Computed properties of Mg4Pd2GaAl (P-6)

Mg4Pd2GaAl was modelled from Mg4Pd2GaAl (P-6m2) by rearranging the Al and Ga atoms into a pattern of space group P-6.

VASP relaxed the cell in r2SCAN, with PBE PAW potentials (Mg, Al, Ga_d, Pd), a 450 eV cutoff, Gaussian smearing of 0.1 eV. A copy was also relaxed with the machine-learned potential PET-MAD-S 1.6.

Computing times, on virtual CPUs of a shared Intel Xeon server
Method | k-points | One run
r2SCAN (VASP) | 5×5×4 | not given
r2SCAN (GPAW) | 5×5×4 | 13 min on 8 CPUs
MS-B86bl (VASP) | 5×5×4 | not given
TPSS (VASP) | 5×5×4 | not given
HSE06 (VASP) | 6×6×4 | not given
PET-MAD-S 1.6 | n/a | under 1 s on 1 CPU
One run is the wall time to compute the 24-atom cell from scratch, at fixed geometry with those k-points, plus any analysis of its bands, orbitals and charges, which differs between methods. HSE06 (VASP) takes its exact exchange from every second k-point along each axis.

A machine-learned potential finds that this structure, once disturbed, distorts and gains at least 7 meV per atom. The density of states is a broadened average over interpolated bands, and can be 20% or more from the value at the Fermi level itself. The k-mesh alone can make changes of about 3% in the density of states, so its trend here is hardly resolved. A review of the runs doubts the density of states, as the k-mesh, or the interpolation on it, may be too coarse.

data_Mg4Pd2GaAl
_symmetry_space_group_name_H-M 'P-6'
_symmetry_Int_Tables_number 174
_cell_length_a 7.593
_cell_length_b 7.593
_cell_length_c 8.6
_cell_angle_alpha 90
_cell_angle_beta 90
_cell_angle_gamma 120
loop_
_atom_site_label
_atom_site_fract_x
_atom_site_fract_y
_atom_site_fract_z
Mg1 0.0011 0.3372 0.3324
Mg2 0.3298 0.3301 0.1676
Al1 0.6667 0.3333 0.5
Al2 0 0 0.5
Ga1 0.3333 0.6667 0.5
Al3 0.6667 0.3333 0
Ga2 0 0 0
Ga3 0.3333 0.6667 0
Pd1 0.3373 0.0032 0
Pd2 0.3329 0.3296 0.5

Property | r2SCAN | PET-MAD-S 1.6
Formation energy (eV/atom) | −0.520 | −0.501
Volume per atom (Å³) | 17.89 | 17.86
Bulk modulus (GPa) | n/a | 79
Density of states within 0.4 eV of E_F (states/eV per atom) | 0.27 | n/a

It has no band gap in r2SCAN. It has none in HSE06 either. With 6×6×5 k-points in place of 5×5×4, r2SCAN gives a density of states within 0.4 eV of E_F of 0.33 states/eV per atom.

At 0 K, PET-MAD-S 1.6 finds it unstable, with imaginary vibration at the zone centre (down to 44i cm⁻¹).